Relaxed structures: Pb5SSe2Te2

In Pb5SSe2Te2, one Te atom in 6 (site 1 of 2) was replaced by Br or Sb. All runs used one cell of 30 atoms, in which the atoms and the lattice relaxed.

Pb5SSe2Te2 (Fmm2), relaxed in r2SCAN (our DFT code):
{"group": "Fmm2", "cell": {"a": 6.289, "b": 6.305, "c": 31.877}, "sites": [["Pb", "4a", 0, 0, 0.1955], ["Pb", "4a", 0, 0, 0.4003], ["Pb", "4a", 0, 0, 0.6043], ["Pb", "4a", 0, 0, 0.7897], ["Pb", "4a", 0, 0, 0.9938], ["S", "4a", 0, 0, 0.7009], ["Se", "4a", 0, 0, 0.1051], ["Se", "4a", 0, 0, 0.9024], ["Te", "4a", 0, 0, 0.3025], ["Te", "4a", 0, 0, 0.5057]]}

Pb5SSe2Te2 (Fmm2), relaxed in PBEsol (our DFT code):
{"group": "Fmm2", "cell": {"a": 6.211, "b": 6.228, "c": 31.166}, "sites": [["Pb", "4a", 0, 0, 0.1959], ["Pb", "4a", 0, 0, 0.4008], ["Pb", "4a", 0, 0, 0.6055], ["Pb", "4a", 0, 0, 0.7927], ["Pb", "4a", 0, 0, 0.9951], ["S", "4a", 0, 0, 0.7009], ["Se", "4a", 0, 0, 0.1024], ["Se", "4a", 0, 0, 0.9003], ["Te", "4a", 0, 0, 0.3012], ["Te", "4a", 0, 0, 0.505]]}

Pb5SSe2Te2 (Fmm2), relaxed in HSE06 (our DFT code):
{"group": "Fmm2", "cell": {"a": 6.28, "b": 6.299, "c": 31.84}, "sites": [["Pb", "4a", 0, 0, 0.1954], ["Pb", "4a", 0, 0, 0.4004], ["Pb", "4a", 0, 0, 0.6041], ["Pb", "4a", 0, 0, 0.7894], ["Pb", "4a", 0, 0, 0.9938], ["S", "4a", 0, 0, 0.7008], ["Se", "4a", 0, 0, 0.1052], ["Se", "4a", 0, 0, 0.9027], ["Te", "4a", 0, 0, 0.3025], ["Te", "4a", 0, 0, 0.5056]]}

Pb5SSe2Te2 (Fmm2), relaxed in LDA (CP2K):
{"group": "Fmm2", "cell": {"a": 6.114, "b": 6.131, "c": 30.813}, "sites": [["Pb", "4a", 0, 0, 0.1955], ["Pb", "4a", 0, 0, 0.4006], ["Pb", "4a", 0, 0, 0.6049], ["Pb", "4a", 0, 0, 0.7913], ["Pb", "4a", 0, 0, 0.9941], ["S", "4a", 0, 0, 0.7012], ["Se", "4a", 0, 0, 0.1035], ["Se", "4a", 0, 0, 0.9011], ["Te", "4a", 0, 0, 0.3022], ["Te", "4a", 0, 0, 0.5057]]}

Br substituting for Te (site 1 of 2) in Pb5SSe2Te2 (Fmm2), 1 in 6, relaxed in r2SCAN (our DFT code):
30
Lattice="4.4659 4.4659 0 4.4353 -8.9012 0 2.233 2.233 -15.8146" pbc="T T T"
Te 4.45 0.016 -15.667
Te 8.917 0.015 -15.667
Te 4.466 4.466 -15.698
Se 6.679 -2.213 -12.559
Se 6.688 2.244 -12.559
Pb 4.471 -0.005 -12.489
Pb 8.896 0.036 -12.489
Se 2.233 2.233 -12.5
Pb 4.466 4.466 -12.446
Pb 2.233 2.233 -9.667
Pb 6.65 -2.184 -9.644
Pb 6.717 2.214 -9.644
S 4.466 4.466 -9.451
S 4.43 -4.43 -9.448
S 4.471 -0.005 -9.448
Pb 4.4 -4.4 -6.611
Pb 4.501 -0.035 -6.611
Pb 4.466 4.466 -6.642
Te 6.669 -2.204 -6.297
Br 2.233 2.233 -6.298
Te 6.698 2.234 -6.297
Se 4.453 -4.453 -3.105
Pb 2.234 -2.234 -3.117
Pb 6.667 -2.201 -3.117
Se 4.448 0.018 -3.105
Se 4.466 4.466 -3.124
Pb 2.233 2.233 -3.031
Pb 4.466 4.466 -0.191
Pb 4.434 -4.434 -0.148
Pb 4.467 -0.001 -0.148

Br substituting for Te (site 1 of 2) in Pb5SSe2Te2 (Fmm2), 1 in 6, relaxed in PBEsol (our DFT code):
30
Lattice="4.4084 4.4084 0 4.3761 -8.7844 0 2.2042 2.2042 -15.4965" pbc="T T T"
Te 4.391 0.017 -15.367
Te 8.802 0.015 -15.367
Te 4.408 4.408 -15.391
Se 6.594 -2.186 -12.381
Se 6.599 2.218 -12.381
Se 2.204 2.204 -12.326
Pb 4.411 -0.002 -12.2
Pb 8.782 0.035 -12.2
Pb 4.408 4.408 -12.178
Pb 2.204 2.204 -9.471
Pb 6.573 -2.164 -9.436
Pb 6.62 2.197 -9.436
S 4.386 -4.386 -9.26
S 4.399 0.01 -9.26
S 4.408 4.408 -9.26
Pb 4.357 -4.357 -6.363
Pb 4.428 -0.019 -6.363
Pb 4.408 4.408 -6.386
Te 6.58 -2.171 -6.205
Br 2.204 2.204 -6.205
Te 6.613 2.204 -6.205
Se 4.396 -4.396 -3.115
Se 4.389 0.02 -3.115
Se 4.408 4.408 -3.133
Pb 2.206 -2.206 -3.049
Pb 6.578 -2.17 -3.049
Pb 2.204 2.204 -2.995
Pb 4.408 4.408 -0.156
Pb 4.377 -4.377 -0.099
Pb 4.408 0.001 -0.099

Br substituting for Te (site 1 of 2) in Pb5SSe2Te2 (Fmm2), 1 in 6, relaxed in HSE06 (our DFT code):
30
Lattice="4.4625 4.4625 0 4.4285 -8.891 0 2.2313 2.2313 -15.8054" pbc="T T T"
Te 4.446 0.016 -15.662
Te 8.907 0.018 -15.662
Te 4.463 4.463 -15.688
Se 6.671 -2.209 -12.548
Pb 4.469 -0.007 -12.488
Pb 8.884 0.041 -12.488
Se 2.231 2.231 -12.493
Se 6.682 2.243 -12.548
Pb 4.463 4.463 -12.442
Pb 2.231 2.231 -9.673
Pb 6.633 -2.17 -9.639
Pb 6.721 2.204 -9.639
S 4.42 -4.42 -9.443
S 4.471 -0.009 -9.443
S 4.463 4.463 -9.446
Pb 4.463 4.463 -6.659
Pb 4.387 -4.387 -6.614
Pb 4.504 -0.042 -6.614
Te 6.663 -2.2 -6.293
Br 2.231 2.231 -6.305
Te 6.691 2.234 -6.293
Se 4.446 -4.446 -3.091
Pb 2.231 -2.231 -3.107
Pb 6.66 -2.197 -3.107
Se 4.445 0.018 -3.091
Se 4.463 4.463 -3.104
Pb 2.231 2.231 -3.015
Pb 4.463 4.463 -0.189
Pb 4.428 -4.428 -0.148
Pb 4.463 0 -0.148

Br substituting for Te (site 1 of 2) in Pb5SSe2Te2 (Fmm2), 1 in 6, relaxed in LDA (CP2K):
30
Lattice="4.3433 4.3433 0 4.3095 -8.6528 0 2.1717 2.1717 -15.299" pbc="T T T"
Te 4.326 0.017 -15.157
Te 8.67 0.016 -15.157
Te 4.343 4.343 -15.185
Se 6.496 -2.152 -12.199
Se 6.5 2.186 -12.199
Pb 4.344 -0.001 -12.059
Pb 8.652 0.035 -12.059
Se 2.172 2.172 -12.143
Pb 4.343 4.343 -12.036
Pb 6.475 -2.132 -9.325
Pb 2.172 2.172 -9.346
Pb 6.521 2.166 -9.325
S 4.317 -4.317 -9.133
S 4.336 0.007 -9.133
S 4.343 4.343 -9.13
Pb 4.285 -4.285 -6.33
Pb 4.368 -0.025 -6.33
Pb 4.343 4.343 -6.348
Te 6.483 -2.14 -6.103
Br 2.172 2.172 -6.102
Te 6.513 2.173 -6.103
Se 4.329 -4.329 -3.051
Se 4.323 0.02 -3.051
Se 4.343 4.343 -3.072
Pb 2.172 -2.172 -3.011
Pb 6.481 -2.137 -3.011
Pb 2.172 2.172 -2.953
Pb 4.343 4.343 -0.176
Pb 4.311 -4.311 -0.129
Pb 4.342 0.001 -0.129

Sb substituting for Te (site 1 of 2) in Pb5SSe2Te2 (Fmm2), 1 in 6, relaxed in r2SCAN (our DFT code):
30
Lattice="4.4311 4.4311 0 4.429 -8.86 0 2.2155 2.2155 -16.0151" pbc="T T T"
Te 4.436 -0.005 -15.823
Te 8.855 0.007 -15.823
Te 4.431 4.431 -15.792
Pb 4.416 0.015 -12.687
Pb 8.875 -0.013 -12.687
Se 2.216 2.216 -12.669
Pb 4.431 4.431 -12.694
Se 6.644 -2.213 -12.629
Se 6.647 2.215 -12.629
Pb 6.656 -2.225 -9.765
Pb 6.635 2.227 -9.765
Pb 2.216 2.216 -9.729
S 4.43 -4.43 -9.591
S 4.43 0.001 -9.591
S 4.431 4.431 -9.53
Pb 4.445 -4.445 -6.793
Pb 4.415 0.016 -6.793
Pb 4.431 4.431 -6.728
Sb 2.216 2.216 -6.378
Te 6.626 -2.195 -6.314
Te 6.665 2.197 -6.314
Pb 2.216 2.216 -3.257
Pb 2.213 -2.213 -3.171
Pb 6.647 -2.216 -3.171
Se 4.43 -4.43 -3.113
Se 4.43 0.001 -3.113
Se 4.431 4.431 -3.085
Pb 4.438 -4.438 -0.211
Pb 4.422 0.009 -0.211
Pb 4.431 4.431 -0.167

Sb substituting for Te (site 1 of 2) in Pb5SSe2Te2 (Fmm2), 1 in 6, relaxed in PBEsol (our DFT code):
30
Lattice="4.3818 4.3818 0 4.3735 -8.7554 0 2.1909 2.1909 -15.6174" pbc="T T T"
Te 4.387 -0.005 -15.457
Te 8.75 0.013 -15.457
Te 4.382 4.382 -15.438
Se 6.564 -2.183 -12.408
Se 2.191 2.191 -12.445
Se 6.573 2.191 -12.408
Pb 4.371 0.011 -12.328
Pb 8.766 -0.003 -12.328
Pb 4.382 4.382 -12.328
Pb 6.577 -2.195 -9.506
Pb 2.191 2.191 -9.465
Pb 6.56 2.204 -9.506
S 4.373 -4.373 -9.348
S 4.382 0 -9.348
S 4.382 4.382 -9.313
Pb 4.392 -4.392 -6.516
Pb 4.364 0.018 -6.516
Pb 4.382 4.382 -6.464
Te 6.547 -2.165 -6.203
Sb 2.191 2.191 -6.239
Te 6.59 2.173 -6.203
Se 4.378 -4.378 -3.112
Pb 2.183 -2.183 -3.078
Pb 6.572 -2.19 -3.078
Se 4.377 0.004 -3.112
Pb 2.191 2.191 -3.134
Se 4.382 4.382 -3.074
Pb 4.384 -4.384 -0.174
Pb 4.371 0.011 -0.174
Pb 4.382 4.382 -0.105

Sb substituting for Te (site 1 of 2) in Pb5SSe2Te2 (Fmm2), 1 in 6, relaxed in HSE06 (our DFT code):
30
Lattice="4.42 4.42 0 4.4317 -8.8516 0 2.21 2.21 -16.0255" pbc="T T T"
Te 4.43 -0.01 -15.836
Te 8.842 -0.002 -15.836
Te 4.42 4.42 -15.805
Pb 4.411 0.009 -12.706
Pb 8.86 -0.02 -12.706
Se 2.21 2.21 -12.671
Pb 4.42 4.42 -12.72
Se 6.638 -2.218 -12.625
Se 6.634 2.206 -12.625
Pb 6.649 -2.229 -9.773
Pb 6.622 2.218 -9.773
Pb 2.21 2.21 -9.748
S 4.431 -4.431 -9.607
S 4.421 -0.001 -9.607
S 4.42 4.42 -9.529
Pb 4.434 -4.434 -6.821
Pb 4.417 0.003 -6.821
Pb 4.42 4.42 -6.751
Sb 2.21 2.21 -6.373
Te 6.621 -2.201 -6.304
Te 6.65 2.19 -6.304
Pb 2.211 -2.211 -3.17
Pb 6.641 -2.221 -3.17
Pb 2.21 2.21 -3.243
Se 4.43 -4.43 -3.099
Se 4.422 -0.002 -3.099
Se 4.42 4.42 -3.067
Pb 4.434 -4.434 -0.214
Pb 4.417 0.003 -0.214
Pb 4.42 4.42 -0.165

Sb substituting for Te (site 1 of 2) in Pb5SSe2Te2 (Fmm2), 1 in 6, relaxed in LDA (CP2K):
30
Lattice="4.316 4.316 0 4.3061 -8.6221 0 2.158 2.158 -15.4268" pbc="T T T"
Te 4.32 -0.004 -15.25
Te 8.619 0.013 -15.25
Te 4.316 4.316 -15.236
Se 2.158 2.158 -12.26
Se 6.464 -2.148 -12.229
Pb 4.304 0.012 -12.193
Pb 8.634 -0.002 -12.193
Se 6.474 2.158 -12.229
Pb 4.316 4.316 -12.201
Pb 6.477 -2.161 -9.397
Pb 2.158 2.158 -9.358
Pb 6.461 2.171 -9.397
S 4.307 -4.307 -9.226
S 4.315 0.001 -9.226
S 4.316 4.316 -9.191
Pb 4.331 -4.331 -6.472
Pb 4.291 0.025 -6.472
Pb 4.316 4.316 -6.427
Sb 2.158 2.158 -6.15
Te 6.446 -2.13 -6.103
Te 6.493 2.14 -6.103
Pb 2.152 -2.152 -3.051
Pb 6.471 -2.155 -3.051
Pb 2.158 2.158 -3.125
Se 4.312 -4.312 -3.048
Se 4.31 0.006 -3.048
Se 4.316 4.316 -3.008
Pb 4.317 -4.317 -0.189
Pb 4.305 0.011 -0.189
Pb 4.316 4.316 -0.13
